Relaxed structures: Hf2ZrTiO8

In Hf2ZrTiO8, every Ti atom was replaced by Si, Ge or Nb. Each began in the structure of Hf2ZrTiO8, and the atoms and the lattice relaxed within its symmetry.

Hf2ZrNbO8 (Cmmm), relaxed in PBEsol (VASP) (doubtful: the result may have an error that comes from the set-up or the analysis):
{"group": "Cmmm", "cell": {"a": 6.805, "b": 6.857, "c": 6.324}, "sites": [["Hf", "4l", 0, 0.5, 0.2493], ["Nb", "2a", 0, 0, 0], ["O", "4g", 0.201, 0.5, 0], ["O", "4h", 0.1935, 0.5, 0.5], ["O", "8n", 0, 0.1978, 0.241], ["Zr", "2d", 0, 0, 0.5]]}
